Computed properties of CaCePd2As2 (Pmma)

CaCePd2As2 was modelled from CaLaPd2As2 (P-3m1) by replacing La by Ce, then rearranging the Ca and Ce atoms into a pattern of space group Pmma.

Method
VASP relaxed the cell in PBEsol, with PBE PAW potentials (Ca_sv, As, Pd, Ce), a 500 eV cutoff, Gaussian smearing of 0.1 eV. That geometry also served for r2SCAN (VASP) and OFR2 (VASP). A copy was also relaxed with the machine-learned potential PET-OMat-S.

Computing times, on virtual CPUs of a shared Intel Xeon server
Method | k-points | One run
PBEsol (VASP) | 4×8×5 | 2.6 min on 16 CPUs
r2SCAN (VASP) | 4×8×5 | 13 min on 6 CPUs
OFR2 (VASP) | 4×8×5 | 11 min on 6 CPUs
PET-OMat-S | n/a | under 1 s on 1 CPU
One run is the wall time to compute the 12-atom cell from scratch, at fixed geometry with those k-points, plus any analysis of its bands, orbitals and charges, which differs between methods.

OFR2 is an orbital-free form of r2SCAN, made for metals, which takes the density's Laplacian in place of the kinetic energy density. The density of states is a broadened average over interpolated bands, and can be 20% or more from the value at the Fermi level itself. The spins were started parallel, and another order may lie lower.

Structure
The crystal is orthorhombic, Pmma (No. 51), with a = 7.629 Å, b = 4.304 Å, c = 7.405 Å. Its sites are Ca 2a (0, 0, 0); Ce 2d (0, 1/2, 1/2); As 2f (3/4, 1/2, 0.165), 2e (1/4, 0, 0.333); Pd 2f (1/4, 1/2, 0.172), 2e (1/4, 0, 0.665).

Stability
At 0 K, PET-OMat-S finds a vibration that is very soft or unstable.

Properties
Property | Method and value
Formation energy (eV/atom) | PBEsol gives −1.062, PET-OMat-S gives −1.063
Spin moment per atom (μB) | PBEsol gives 0.03, r2SCAN gives 0.11, OFR2 gives 0.09
Volume per atom (Å³) | PBEsol gives 20.26, PET-OMat-S gives 21.31
Bulk modulus (GPa) | PET-OMat-S gives 79
Density of states within 0.4 eV of E_F (states/eV per atom) | r2SCAN gives 0.56, OFR2 gives 0.71

It has no band gap in PBEsol, and the states at the Fermi level are mainly Ce f.